Relaxed structures: Fe11Co5

One point defect at a time was put into Fe11Co5: Fe vacancy (site 2 of 4); Co vacancy (site 1 of 3); Co vacancy (site 2 of 3). The perfect cell has 32 atoms. Its lattice was held, and the atoms relaxed.

Fe11Co5 (P4/mmm), spin-polarized, relaxed in r2SCAN:
{"group": "P4/mmm", "cell": {"a": 5.685, "c": 5.662}, "sites": [["Co", "1d", 0.5, 0.5, 0.5], ["Co", "2e", 0, 0.5, 0.5], ["Co", "2f", 0, 0.5, 0], ["Fe", "1a", 0, 0, 0], ["Fe", "1b", 0, 0, 0.5], ["Fe", "1c", 0.5, 0.5, 0], ["Fe", "8r", 0.2513, 0.2513, 0.2507]]}

Fe11Co5 (P4/mmm), spin-polarized, relaxed in PBEsol:
{"group": "P4/mmm", "cell": {"a": 5.61, "c": 5.595}, "sites": [["Co", "1d", 0.5, 0.5, 0.5], ["Co", "2e", 0, 0.5, 0.5], ["Co", "2f", 0, 0.5, 0], ["Fe", "1a", 0, 0, 0], ["Fe", "1b", 0, 0, 0.5], ["Fe", "1c", 0.5, 0.5, 0], ["Fe", "8r", 0.2501, 0.2501, 0.25]]}

A neutral Fe vacancy (site 2 of 4) in Fe11Co5 (P4/mmm), 32-atom cell, spin-polarized, relaxed in r2SCAN:
{"group": "I4/mmm", "cell": {"a": 8.039, "c": 11.323}, "sites": [["Co", "4c", 0, 0.5, 0], ["Co", "8f", 0.25, 0.25, 0.25], ["Co", "8h", 0.2485, 0.2485, 0.5], ["Fe", "2b", 0, 0, 0.5], ["Fe", "4d", 0, 0.5, 0.25], ["Fe", "4e", 0, 0, 0.2527], ["Fe", "16n", 0, 0.2427, 0.1206], ["Fe", "16n", 0, 0.2528, 0.3746]]}

A neutral Fe vacancy (site 2 of 4) in Fe11Co5 (P4/mmm), 32-atom cell, spin-polarized, relaxed in PBEsol:
{"group": "I4/mmm", "cell": {"a": 7.934, "c": 11.191}, "sites": [["Co", "4c", 0, 0.5, 0], ["Co", "8f", 0.25, 0.25, 0.25], ["Co", "8h", 0.2487, 0.2487, 0.5], ["Fe", "2b", 0, 0, 0.5], ["Fe", "4d", 0, 0.5, 0.25], ["Fe", "4e", 0, 0, 0.2513], ["Fe", "16n", 0, 0.2433, 0.1216], ["Fe", "16n", 0, 0.251, 0.3745]]}

A neutral Co vacancy (site 1 of 3) in Fe11Co5 (P4/mmm), 32-atom cell, spin-polarized, relaxed in r2SCAN:
{"group": "I4/mmm", "cell": {"a": 8.039, "c": 11.323}, "sites": [["Co", "2a", 0, 0, 0], ["Co", "8f", 0.25, 0.25, 0.25], ["Co", "8h", 0.2483, 0.2483, 0], ["Fe", "4c", 0, 0.5, 0], ["Fe", "4d", 0, 0.5, 0.25], ["Fe", "4e", 0, 0, 0.2481], ["Fe", "16n", 0, 0.2412, 0.3795], ["Fe", "16n", 0, 0.2494, 0.1253]]}

A neutral Co vacancy (site 1 of 3) in Fe11Co5 (P4/mmm), 32-atom cell, spin-polarized, relaxed in PBEsol:
{"group": "I4/mmm", "cell": {"a": 7.934, "c": 11.191}, "sites": [["Co", "2a", 0, 0, 0], ["Co", "8f", 0.25, 0.25, 0.25], ["Co", "8h", 0.2483, 0.2483, 0], ["Fe", "4c", 0, 0.5, 0], ["Fe", "4d", 0, 0.5, 0.25], ["Fe", "4e", 0, 0, 0.2485], ["Fe", "16n", 0, 0.2431, 0.3786], ["Fe", "16n", 0, 0.2506, 0.1256]]}

A neutral Co vacancy (site 2 of 3) in Fe11Co5 (P4/mmm), 32-atom cell, spin-polarized, relaxed in r2SCAN:
{"group": "Fmmm", "cell": {"a": 11.323, "b": 11.37, "c": 11.37}, "sites": [["Co", "4b", 0, 0, 0.5], ["Co", "8c", 0, 0.25, 0.25], ["Co", "8f", 0.25, 0.25, 0.25], ["Co", "8g", 0.2482, 0, 0.5], ["Co", "8i", 0, 0, 0.2518], ["Fe", "8d", 0.25, 0, 0.25], ["Fe", "8e", 0.25, 0.25, 0], ["Fe", "8h", 0, 0.248, 0.5], ["Fe", "32p", 0.121, 0.1205, 0.1221], ["Fe", "32p", 0.1253, 0.1252, 0.3736]]}

A neutral Co vacancy (site 2 of 3) in Fe11Co5 (P4/mmm), 32-atom cell, spin-polarized, relaxed in PBEsol:
{"group": "Fmmm", "cell": {"a": 11.191, "b": 11.221, "c": 11.221}, "sites": [["Co", "4b", 0, 0, 0.5], ["Co", "8c", 0, 0.25, 0.25], ["Co", "8f", 0.25, 0.25, 0.25], ["Co", "8g", 0.2483, 0, 0.5], ["Co", "8i", 0, 0, 0.2517], ["Fe", "8d", 0.25, 0, 0.25], ["Fe", "8e", 0.25, 0.25, 0], ["Fe", "8h", 0, 0.2484, 0.5], ["Fe", "32p", 0.1215, 0.1213, 0.1215], ["Fe", "32p", 0.1255, 0.1256, 0.3744]]}
